Relaxed structures: BaSbSe2F

Sheets with different numbers of (100) layers were taken from layered BaSbSe2F, stacked as in the bulk. Each sheet stands free in vacuum, and its atoms and in-plane lattice relaxed.

BaSbSe2F (P21/c), relaxed in rVV10 (our DFT code):
{"group": "P2_1/c", "cell": {"a": 14.721, "b": 6.102, "c": 6.167, "beta": 90.3}, "sites": [["Ba", "4e", 0.1051, 0.0001, 0.7502], ["F", "4e", 0.0004, 0.7491, 0.5], ["Sb", "4e", 0.3695, 0.0203, 0.2755], ["Se", "4e", 0.1955, 0.0011, 0.2516], ["Se", "4e", 0.3884, 0.025, 0.7179]]}

BaSbSe2F (P21/c), relaxed in HSE06+D3 (VASP):
{"group": "P2_1/c", "cell": {"a": 14.55, "b": 6.257, "c": 6.167, "beta": 91.01}, "sites": [["Ba", "4e", 0.1037, 0.0013, 0.2558], ["F", "4e", 0.0011, 0.7489, 0.5001], ["Sb", "4e", 0.3634, 0.0349, 0.739], ["Se", "4e", 0.1918, 0.0009, 0.7588], ["Se", "4e", 0.3802, 0.0559, 0.3145]]}

A sheet of BaSbSe2F (P21/c), 1 layer, relaxed in r2SCAN+D3(BJ) (our DFT code):
20
Lattice="6.2653 0 0 0 6.208 0 0 0 24.4382" pbc="T T F"
Se 2.819 1.322 6.813
Se 0.313 4.426 6.813
Sb 0.234 1.789 7.015
Sb 2.899 4.893 7.015
Se 6.25 1.539 9.498
Se 3.148 4.643 9.498
Ba 3.119 1.539 10.725
Ba 0.014 4.643 10.725
F 4.711 0.001 12.2
F 1.578 3.103 12.238
F 4.687 3.105 12.2
F 1.555 6.207 12.238
Ba 6.251 1.565 13.714
Ba 3.147 4.669 13.714
Se 3.118 1.565 14.94
Se 0.015 4.669 14.94
Sb 3.366 1.315 17.423
Sb 6.032 4.419 17.423
Se 5.952 1.782 17.625
Se 3.446 4.886 17.625

A sheet of BaSbSe2F (P21/c), 1 layer, relaxed in rVV10 (our DFT code):
20
Lattice="6.1797 0 0 0 6.2095 0 0 0 24.4382" pbc="T T F"
Se 2.871 1.329 6.582
Se 0.219 4.434 6.582
Sb 0.177 1.74 6.865
Sb 2.913 4.845 6.865
Se 6.179 1.542 9.406
Se 3.091 4.647 9.406
Ba 3.084 1.543 10.687
Ba 0.006 4.647 10.687
F 1.537 0 12.231
F 4.643 0 12.207
F 1.553 3.105 12.231
F 4.627 3.105 12.207
Ba 6.174 1.562 13.751
Ba 3.095 4.667 13.751
Se 3.089 1.563 15.032
Se 0.001 4.667 15.032
Sb 3.267 1.365 17.573
Sb 6.003 4.469 17.573
Se 5.961 1.776 17.856
Se 3.309 4.88 17.856

A sheet of BaSbSe2F (P21/c), 1 layer, relaxed in HSE06+D3 (VASP):
20
Lattice="6.2834 0 0 0 6.1813 0 0 0 24.4382" pbc="T T F"
Se 2.778 1.25 6.69
Se 0.364 4.341 6.69
Sb 0.234 1.729 6.949
Sb 2.907 4.819 6.949
Se 0.002 1.539 9.44
Se 3.14 4.63 9.44
Ba 3.132 1.536 10.713
Ba 0.01 4.627 10.713
F 1.563 0 12.237
F 4.72 0 12.201
F 1.579 3.091 12.237
F 4.705 3.091 12.201
Ba 6.274 1.555 13.725
Ba 3.152 4.645 13.725
Se 3.144 1.551 14.998
Se 6.281 4.642 14.998
Sb 3.376 1.362 17.489
Sb 6.049 4.453 17.489
Se 5.92 1.84 17.749
Se 3.505 4.931 17.749

A sheet of BaSbSe2F (P21/c), 2 layers, relaxed in r2SCAN+D3(BJ) (our DFT code):
40
Lattice="6.2327 0 0 0 6.192 0 0 0 39.16" pbc="T T F"
Se 2.813 1.442 6.981
Se 0.303 4.538 6.981
Sb 0.225 1.902 7.195
Sb 2.892 4.998 7.195
Se 6.22 1.664 9.68
Se 3.129 4.76 9.68
Ba 3.104 1.666 10.917
Ba 0.012 4.762 10.917
F 1.547 0.133 12.434
F 4.686 0.134 12.4
F 1.569 3.229 12.434
F 4.663 3.23 12.4
Ba 6.222 1.697 13.916
Ba 3.127 4.793 13.916
Se 3.111 1.699 15.156
Se 0.005 4.795 15.156
Sb 3.326 1.509 17.653
Sb 6.024 4.605 17.653
Se 5.938 1.956 17.857
Se 3.411 5.052 17.857
Se 2.822 1.217 21.303
Se 0.294 4.313 21.303
Sb 0.209 1.665 21.507
Sb 2.907 4.761 21.507
Se 6.228 1.474 24.004
Se 3.121 4.57 24.004
Ba 3.106 1.476 25.244
Ba 0.01 4.572 25.244
F 4.663 3.04 26.726
F 4.686 6.136 26.726
F 1.57 3.04 26.76
F 1.547 6.136 26.76
Ba 6.221 1.507 28.243
Ba 3.128 4.603 28.243
Se 3.104 1.509 29.48
Se 0.013 4.605 29.48
Sb 3.341 1.271 31.965
Sb 6.008 4.367 31.965
Se 5.93 1.731 32.179
Se 3.419 4.827 32.179

A sheet of BaSbSe2F (P21/c), 2 layers, relaxed in rVV10 (our DFT code):
40
Lattice="6.1437 0 0 0 6.1892 0 0 0 39.16" pbc="T T F"
Se 2.868 1.376 6.584
Se 0.204 4.47 6.584
Sb 0.165 1.777 6.88
Sb 2.906 4.872 6.88
Se 0.001 1.589 9.424
Se 3.071 4.684 9.424
Ba 3.068 1.59 10.722
Ba 0.004 4.684 10.722
F 1.529 0.051 12.27
F 4.615 0.05 12.251
F 1.543 3.145 12.27
F 4.601 3.145 12.251
Ba 6.141 1.605 13.799
Ba 3.074 4.7 13.799
Se 3.077 1.602 15.107
Se 6.138 4.697 15.107
Sb 3.213 1.449 17.665
Sb 6.003 4.544 17.665
Se 5.971 1.817 17.927
Se 3.245 4.912 17.927
Se 2.899 1.355 21.233
Se 0.173 4.449 21.233
Sb 0.141 1.723 21.495
Sb 2.931 4.817 21.495
Se 0.005 1.57 24.053
Se 3.067 4.664 24.053
Ba 3.07 1.567 25.361
Ba 0.002 4.661 25.361
F 1.529 0.027 26.909
F 4.614 0.027 26.89
F 1.543 3.121 26.909
F 4.601 3.121 26.89
Ba 6.14 1.582 28.438
Ba 3.076 4.677 28.438
Se 3.073 1.582 29.736
Se 6.143 4.677 29.736
Sb 3.237 1.394 32.28
Sb 5.978 4.489 32.28
Se 5.94 1.796 32.576
Se 3.276 4.891 32.576

A sheet of BaSbSe2F (P21/c), 2 layers, relaxed in HSE06+D3 (VASP):
40
Lattice="6.2677 0 0 0 6.172 0 0 0 39.16" pbc="T T F"
Se 2.772 1.388 6.737
Se 0.362 4.474 6.737
Sb 0.23 1.864 7.005
Sb 2.904 4.95 7.005
Se 0.004 1.681 9.498
Se 3.13 4.768 9.498
Ba 3.125 1.679 10.777
Ba 0.009 4.765 10.777
F 1.56 0.145 12.304
F 4.708 0.145 12.267
F 1.574 3.231 12.304
F 4.694 3.231 12.267
Ba 6.26 1.697 13.795
Ba 3.142 4.783 13.795
Se 3.141 1.693 15.079
Se 6.26 4.779 15.079
Sb 3.352 1.53 17.578
Sb 6.049 4.616 17.578
Se 5.909 1.996 17.833
Se 3.492 5.082 17.833
Se 2.775 1.167 21.327
Se 0.359 4.253 21.327
Sb 0.218 1.633 21.582
Sb 2.916 4.719 21.582
Se 0.008 1.47 24.081
Se 3.126 4.556 24.081
Ba 3.126 1.466 25.365
Ba 0.008 4.552 25.365
F 1.574 3.018 26.893
F 4.694 3.018 26.856
F 1.56 6.104 26.893
F 4.708 6.104 26.856
Ba 6.259 1.484 28.383
Ba 3.143 4.57 28.383
Se 3.137 1.482 29.662
Se 6.264 4.568 29.662
Sb 3.363 1.299 32.155
Sb 6.038 4.385 32.155
Se 5.906 1.775 32.423
Se 3.495 4.861 32.423
